Relaxed structures: Hg2STe

In Hg2STe, one S atom in 8 was replaced by Se, Br or I. All runs used one cell of 32 atoms, in which the atoms and the lattice relaxed.

Hg2STe (I-42d), relaxed in r2SCAN:
{"group": "I-42d", "cell": {"a": 6.259, "c": 12.433}, "sites": [["Hg", "8d", 0.2164, 0.25, 0.625], ["S", "4b", 0, 0, 0.5], ["Te", "4a", 0, 0, 0]]}

Hg2STe (I-42d), relaxed in r2SCAN+D3(BJ)-ATM:
{"group": "I-42d", "cell": {"a": 6.231, "c": 12.382}, "sites": [["Hg", "8d", 0.2162, 0.25, 0.625], ["S", "4b", 0, 0, 0.5], ["Te", "4a", 0, 0, 0]]}

Hg2STe (I-42d), relaxed in HSE03:
{"group": "I-42d", "cell": {"a": 6.257, "c": 12.453}, "sites": [["Hg", "8d", 0.2172, 0.25, 0.625], ["S", "4b", 0, 0, 0.5], ["Te", "4a", 0, 0, 0]]}

Se substituting for S in Hg2STe (I-42d), 1 in 8, relaxed in r2SCAN:
{"group": "I-4", "cell": {"a": 8.876, "c": 24.933}, "sites": [["Hg", "8g", 0.0141, 0.2643, 0.8111], ["Hg", "8g", 0.0159, 0.2685, 0.3131], ["Hg", "8g", 0.0165, 0.7671, 0.0623], ["Hg", "8g", 0.0207, 0.7598, 0.5649], ["S", "2a", 0, 0, 0], ["S", "2c", 0, 0.5, 0.25], ["S", "2d", 0, 0.5, 0.75], ["S", "8g", 0.2464, 0.7524, 0.1263], ["Se", "2b", 0, 0, 0.5], ["Te", "4e", 0, 0, 0.2518], ["Te", "4f", 0, 0.5, 0.0002], ["Te", "8g", 0.249, 0.7505, 0.8749]]}

Se substituting for S in Hg2STe (I-42d), 1 in 8, relaxed in PBEsol:
{"group": "I-4", "cell": {"a": 8.801, "c": 24.661}, "sites": [["Hg", "8g", 0.0146, 0.2647, 0.8112], ["Hg", "8g", 0.0162, 0.7674, 0.0624], ["Hg", "8g", 0.0165, 0.2685, 0.313], ["Hg", "8g", 0.0207, 0.7597, 0.5649], ["S", "2a", 0, 0, 0], ["S", "2c", 0, 0.5, 0.25], ["S", "2d", 0, 0.5, 0.75], ["S", "8g", 0.2463, 0.7525, 0.1262], ["Se", "2b", 0, 0, 0.5], ["Te", "4e", 0, 0, 0.2517], ["Te", "4f", 0, 0.5, 0.0003], ["Te", "8g", 0.2492, 0.7503, 0.8748]]}

Se substituting for S in Hg2STe (I-42d), 1 in 8, relaxed in r2SCAN+D3(BJ)-ATM:
{"group": "I-4", "cell": {"a": 8.834, "c": 24.83}, "sites": [["Hg", "8g", 0.0139, 0.2643, 0.8111], ["Hg", "8g", 0.0157, 0.2687, 0.3131], ["Hg", "8g", 0.0168, 0.7672, 0.0623], ["Hg", "8g", 0.0212, 0.7599, 0.565], ["S", "2a", 0, 0, 0], ["S", "2c", 0, 0.5, 0.25], ["S", "2d", 0, 0.5, 0.75], ["S", "8g", 0.2462, 0.7526, 0.1264], ["Se", "2b", 0, 0, 0.5], ["Te", "4e", 0, 0, 0.2519], ["Te", "4f", 0, 0.5, 0.0002], ["Te", "8g", 0.2489, 0.7505, 0.875]]}

Se substituting for S in Hg2STe (I-42d), 1 in 8, relaxed in HSE03:
{"group": "I-4", "cell": {"a": 8.871, "c": 24.976}, "sites": [["Hg", "8g", 0.0145, 0.2643, 0.8113], ["Hg", "8g", 0.0157, 0.7667, 0.0624], ["Hg", "8g", 0.0161, 0.2677, 0.3129], ["Hg", "8g", 0.0194, 0.7596, 0.5649], ["S", "2a", 0, 0, 0], ["S", "2c", 0, 0.5, 0.25], ["S", "2d", 0, 0.5, 0.75], ["S", "8g", 0.2468, 0.7522, 0.126], ["Se", "2b", 0, 0, 0.5], ["Te", "4e", 0, 0, 0.2515], ["Te", "4f", 0, 0.5, 0.0002], ["Te", "8g", 0.2491, 0.7507, 0.8746]]}

Se substituting for S in Hg2STe (I-42d), 1 in 8, relaxed in HSE06:
{"group": "I-4", "cell": {"a": 8.858, "c": 24.948}, "sites": [["Hg", "8g", 0.0145, 0.2643, 0.8113], ["Hg", "8g", 0.0156, 0.7667, 0.0624], ["Hg", "8g", 0.0161, 0.2677, 0.3129], ["Hg", "8g", 0.0193, 0.7596, 0.5649], ["S", "2a", 0, 0, 0], ["S", "2c", 0, 0.5, 0.25], ["S", "2d", 0, 0.5, 0.75], ["S", "8g", 0.2468, 0.7522, 0.126], ["Se", "2b", 0, 0, 0.5], ["Te", "4e", 0, 0, 0.2515], ["Te", "4f", 0, 0.5, 0.0002], ["Te", "8g", 0.2491, 0.7507, 0.8746]]}

Br substituting for S in Hg2STe (I-42d), 1 in 8, relaxed in r2SCAN:
{"group": "I-4", "cell": {"a": 8.915, "c": 25.237}, "sites": [["Br", "2b", 0, 0, 0.5], ["Hg", "8g", 0.0117, 0.264, 0.8103], ["Hg", "8g", 0.0158, 0.729, 0.5728], ["Hg", "8g", 0.016, 0.7726, 0.0626], ["Hg", "8g", 0.0227, 0.2675, 0.3114], ["S", "2a", 0, 0, 0], ["S", "2c", 0, 0.5, 0.25], ["S", "2d", 0, 0.5, 0.75], ["S", "8g", 0.244, 0.7548, 0.1264], ["Te", "4e", 0, 0, 0.2517], ["Te", "4f", 0, 0.5, 0.0028], ["Te", "8g", 0.2446, 0.2534, 0.1267]]}

Br substituting for S in Hg2STe (I-42d), 1 in 8, relaxed in PBEsol:
{"group": "I-4", "cell": {"a": 8.835, "c": 24.938}, "sites": [["Br", "2b", 0, 0, 0.5], ["Hg", "8g", 0.013, 0.2647, 0.8106], ["Hg", "8g", 0.0158, 0.7315, 0.5721], ["Hg", "8g", 0.0162, 0.7726, 0.0627], ["Hg", "8g", 0.0219, 0.2673, 0.3113], ["S", "2a", 0, 0, 0], ["S", "2c", 0, 0.5, 0.25], ["S", "2d", 0, 0.5, 0.75], ["S", "8g", 0.2443, 0.754, 0.1264], ["Te", "4e", 0, 0, 0.2513], ["Te", "4f", 0, 0.5, 0.0031], ["Te", "8g", 0.2447, 0.253, 0.1269]]}

Br substituting for S in Hg2STe (I-42d), 1 in 8, relaxed in r2SCAN+D3(BJ)-ATM:
{"group": "I-4", "cell": {"a": 8.874, "c": 25.121}, "sites": [["Br", "2b", 0, 0, 0.5], ["Hg", "8g", 0.0118, 0.2643, 0.8105], ["Hg", "8g", 0.0153, 0.7294, 0.5724], ["Hg", "8g", 0.0162, 0.7731, 0.0628], ["Hg", "8g", 0.0232, 0.2674, 0.3113], ["S", "2a", 0, 0, 0], ["S", "2c", 0, 0.5, 0.25], ["S", "2d", 0, 0.5, 0.75], ["S", "8g", 0.2444, 0.7548, 0.1263], ["Te", "4e", 0, 0, 0.2515], ["Te", "4f", 0, 0.5, 0.0032], ["Te", "8g", 0.2445, 0.2538, 0.1268]]}

Br substituting for S in Hg2STe (I-42d), 1 in 8, relaxed in HSE06:
{"group": "I-4", "cell": {"a": 8.911, "c": 25.246}, "sites": [["Br", "2b", 0, 0, 0.5], ["Hg", "8g", 0.011, 0.2632, 0.8102], ["Hg", "8g", 0.0168, 0.771, 0.0621], ["Hg", "8g", 0.0174, 0.7301, 0.5732], ["Hg", "8g", 0.0191, 0.2672, 0.3116], ["S", "2a", 0, 0, 0], ["S", "2c", 0, 0.5, 0.25], ["S", "2d", 0, 0.5, 0.75], ["S", "8g", 0.2435, 0.7543, 0.1269], ["Te", "4e", 0, 0, 0.2518], ["Te", "4f", 0, 0.5, 0.0019], ["Te", "8g", 0.2448, 0.2521, 0.1263]]}

I substituting for S in Hg2STe (I-42d), 1 in 8, relaxed in r2SCAN:
{"group": "I-4", "cell": {"a": 8.939, "c": 25.305}, "sites": [["Hg", "8g", 0.0116, 0.2611, 0.8087], ["Hg", "8g", 0.016, 0.7708, 0.0615], ["Hg", "8g", 0.017, 0.7244, 0.5762], ["Hg", "8g", 0.0214, 0.2696, 0.3122], ["I", "2b", 0, 0, 0.5], ["S", "2a", 0, 0, 0], ["S", "2c", 0, 0.5, 0.25], ["S", "2d", 0, 0.5, 0.75], ["S", "8g", 0.2405, 0.7566, 0.1273], ["Te", "4e", 0, 0, 0.2538], ["Te", "4f", 0, 0.5, 0.0012], ["Te", "8g", 0.2422, 0.2507, 0.1273]]}

I substituting for S in Hg2STe (I-42d), 1 in 8, relaxed in PBEsol:
{"group": "I-4", "cell": {"a": 8.856, "c": 25.017}, "sites": [["Hg", "8g", 0.0127, 0.2623, 0.8091], ["Hg", "8g", 0.0152, 0.7713, 0.0619], ["Hg", "8g", 0.0174, 0.7269, 0.575], ["Hg", "8g", 0.0215, 0.269, 0.312], ["I", "2b", 0, 0, 0.5], ["S", "2a", 0, 0, 0], ["S", "2c", 0, 0.5, 0.25], ["S", "2d", 0, 0.5, 0.75], ["S", "8g", 0.2408, 0.756, 0.1272], ["Te", "4e", 0, 0, 0.2532], ["Te", "4f", 0, 0.5, 0.0018], ["Te", "8g", 0.2431, 0.251, 0.1275]]}

I substituting for S in Hg2STe (I-42d), 1 in 8, relaxed in r2SCAN+D3(BJ)-ATM:
{"group": "I-4", "cell": {"a": 8.897, "c": 25.185}, "sites": [["Hg", "8g", 0.0117, 0.2612, 0.8087], ["Hg", "8g", 0.0163, 0.7709, 0.0615], ["Hg", "8g", 0.0165, 0.7248, 0.5761], ["Hg", "8g", 0.022, 0.2697, 0.3122], ["I", "2b", 0, 0, 0.5], ["S", "2a", 0, 0, 0], ["S", "2c", 0, 0.5, 0.25], ["S", "2d", 0, 0.5, 0.75], ["S", "8g", 0.2406, 0.7567, 0.1273], ["Te", "4e", 0, 0, 0.2538], ["Te", "4f", 0, 0.5, 0.0014], ["Te", "8g", 0.2418, 0.251, 0.1274]]}

I substituting for S in Hg2STe (I-42d), 1 in 8, relaxed in HSE06:
{"group": "I-4", "cell": {"a": 8.927, "c": 25.319}, "sites": [["Hg", "8g", 0.0109, 0.2607, 0.8087], ["Hg", "8g", 0.0154, 0.7703, 0.0618], ["Hg", "8g", 0.0185, 0.7253, 0.5755], ["Hg", "8g", 0.0195, 0.2692, 0.3122], ["I", "2b", 0, 0, 0.5], ["S", "2a", 0, 0, 0], ["S", "2c", 0, 0.5, 0.25], ["S", "2d", 0, 0.5, 0.75], ["S", "8g", 0.241, 0.7565, 0.1275], ["Te", "4e", 0, 0, 0.2536], ["Te", "4f", 0, 0.5, 0.0013], ["Te", "8g", 0.244, 0.2501, 0.127]]}
